Computed properties of SbPO2F6 (P-1)

The starting structure is Materials Project mp-554701.

Method
The geometry is from r2SCAN+D3(BJ) (500 eV cutoff) under symmetry constraints. Values from the hybrid HSE06+D3(BJ) and rVV10 follow a separate relaxation.

Computing times, on virtual CPUs of a shared AMD EPYC server
Method | k-points | One run
r2SCAN+D3(BJ) | 4×3×3 | 71 s on 1 CPU
rVV10 | 4×3×3 | 47 s on 1 CPU
r2SCAN+rVV10 | 4×3×3 | 50 s on 2 CPUs
PBE0+SOC | 2×2×2 | 2.7 min on 2 CPUs
HSE06+D3(BJ) | 3×3×3 | 68 s on 2 CPUs
One run is the wall time to compute the 20-atom cell from scratch, at fixed geometry with those k-points, plus any analysis of its bands, orbitals and charges, which differs between methods. Semilocal runs correct the energies, forces and stresses of HSE06+D3(BJ) for a coarse k-mesh, and a single run's time leaves them out.

Spin-orbit coupling is left out of the properties listed below, though the crystal holds Sb. The formation energy's elemental references include orthorhombic P. HSE06+D3(BJ): In tests on layered crystals, this functional made a layer's own lattice about 1% too small, and put the layers about 3% too close. The HSE06+D3(BJ) k-mesh is coarse, which can put its gap about 0.05 eV off.

Structure
data_SbPO2F6
_symmetry_space_group_name_H-M 'P-1'
_symmetry_Int_Tables_number 2
_cell_length_a 5.463
_cell_length_b 7.216
_cell_length_c 7.281
_cell_angle_alpha 87.59
_cell_angle_beta 84
_cell_angle_gamma 77.3
loop_
_atom_site_label
_atom_site_fract_x
_atom_site_fract_y
_atom_site_fract_z
O1 0.0553 0.4679 0.7297
O2 0.2884 0.3249 0.009
F1 0.1117 0.8015 0.5507
F2 0.8246 0.2556 0.0851
F3 0.2297 0.996 0.1856
F4 0.2635 0.1351 0.7386
F5 0.3473 0.2805 0.3694
F6 0.4806 0.6326 0.2858
P1 0.2726 0.3296 0.804
Sb1 0.0847 0.2503 0.2368

Stability
At 0 K, r2SCAN+D3(BJ) finds no imaginary vibration at the zone centre.

Properties
Method | Band gap (eV) | Formation energy (eV/atom) | Volume per atom (Å³) | Bulk modulus (GPa)
r2SCAN+D3(BJ) | 5.64 | −2.484 | 13.92 | n/a
HSE06+D3(BJ) | 7.07 | −2.376 | 14.47 | 11
rVV10 | 4.07 | −2.297 | 14.24 | 14

In r2SCAN+D3(BJ) the gap is nearly direct; the valence edge is mainly O p and F p; the conduction edge is mainly Sb s and F p.